Relaxed structures: GaAlN2

Biaxial strain was applied to GaAlN2 in the (001) plane. Positive strain is tensile. The atoms and the rest of the lattice relaxed, so that the only stress is the imposed one.

GaAlN2 (P-4m2), +0.8% biaxial strain in the (001) plane, relaxed in PBEsol (Quantum ESPRESSO):
{"group": "P-4m2", "cell": {"a": 3.167, "c": 4.384}, "sites": [["Al", "1c", 0.5, 0.5, 0.5], ["Ga", "1a", 0, 0, 0], ["N", "2g", 0, 0.5, 0.2607]]}

GaAlN2 (P-4m2), +0.8% biaxial strain in the (001) plane, relaxed in LDA (VASP):
{"group": "P-4m2", "cell": {"a": 3.145, "c": 4.35}, "sites": [["Al", "1c", 0.5, 0.5, 0.5], ["Ga", "1a", 0, 0, 0], ["N", "2g", 0, 0.5, 0.26]]}

GaAlN2 (P-4m2), +0.8% biaxial strain in the (001) plane, relaxed in LAK (VASP):
{"group": "P-4m2", "cell": {"a": 3.185, "c": 4.416}, "sites": [["Al", "1c", 0.5, 0.5, 0.5], ["Ga", "1a", 0, 0, 0], ["N", "2g", 0, 0.5, 0.2631]]}

GaAlN2 (P-4m2), +1.6% biaxial strain in the (001) plane, relaxed in PBEsol (Quantum ESPRESSO):
{"group": "P-4m2", "cell": {"a": 3.192, "c": 4.343}, "sites": [["Al", "1c", 0.5, 0.5, 0.5], ["Ga", "1a", 0, 0, 0], ["N", "2g", 0, 0.5, 0.261]]}

GaAlN2 (P-4m2), +1.6% biaxial strain in the (001) plane, relaxed in LDA (VASP):
{"group": "P-4m2", "cell": {"a": 3.17, "c": 4.309}, "sites": [["Al", "1c", 0.5, 0.5, 0.5], ["Ga", "1a", 0, 0, 0], ["N", "2g", 0, 0.5, 0.2603]]}

GaAlN2 (P-4m2), +1.6% biaxial strain in the (001) plane, relaxed in LAK (VASP):
{"group": "P-4m2", "cell": {"a": 3.21, "c": 4.377}, "sites": [["Al", "1c", 0.5, 0.5, 0.5], ["Ga", "1a", 0, 0, 0], ["N", "2g", 0, 0.5, 0.2634]]}

GaAlN2 (P-4m2), +2.4% biaxial strain in the (001) plane, relaxed in PBEsol (Quantum ESPRESSO):
{"group": "P-4m2", "cell": {"a": 3.218, "c": 4.301}, "sites": [["Al", "1c", 0.5, 0.5, 0.5], ["Ga", "1a", 0, 0, 0], ["N", "2g", 0, 0.5, 0.2613]]}

GaAlN2 (P-4m2), +2.4% biaxial strain in the (001) plane, relaxed in LDA (VASP):
{"group": "P-4m2", "cell": {"a": 3.195, "c": 4.267}, "sites": [["Al", "1c", 0.5, 0.5, 0.5], ["Ga", "1a", 0, 0, 0], ["N", "2g", 0, 0.5, 0.2606]]}

GaAlN2 (P-4m2), +2.4% biaxial strain in the (001) plane, relaxed in LAK (VASP):
{"group": "P-4m2", "cell": {"a": 3.235, "c": 4.342}, "sites": [["Al", "1c", 0.5, 0.5, 0.5], ["Ga", "1a", 0, 0, 0], ["N", "2g", 0, 0.5, 0.2636]]}

GaAlN2 (P-4m2), +2.4% biaxial strain in the (001) plane, other dimensions held, relaxed in PBEsol (Quantum ESPRESSO):
{"group": "P-4m2", "cell": {"a": 3.218, "c": 4.424}, "sites": [["Al", "1c", 0.5, 0.5, 0.5], ["Ga", "1a", 0, 0, 0], ["N", "2g", 0, 0.5, 0.2608]]}

GaAlN2 (P-4m2), +2.4% biaxial strain in the (001) plane, other dimensions held, relaxed in LDA (VASP):
{"group": "P-4m2", "cell": {"a": 3.195, "c": 4.39}, "sites": [["Al", "1c", 0.5, 0.5, 0.5], ["Ga", "1a", 0, 0, 0], ["N", "2g", 0, 0.5, 0.26]]}

GaAlN2 (P-4m2), +2.4% biaxial strain in the (001) plane, other dimensions held, relaxed in LAK (VASP):
{"group": "P-4m2", "cell": {"a": 3.235, "c": 4.456}, "sites": [["Al", "1c", 0.5, 0.5, 0.5], ["Ga", "1a", 0, 0, 0], ["N", "2g", 0, 0.5, 0.2632]]}
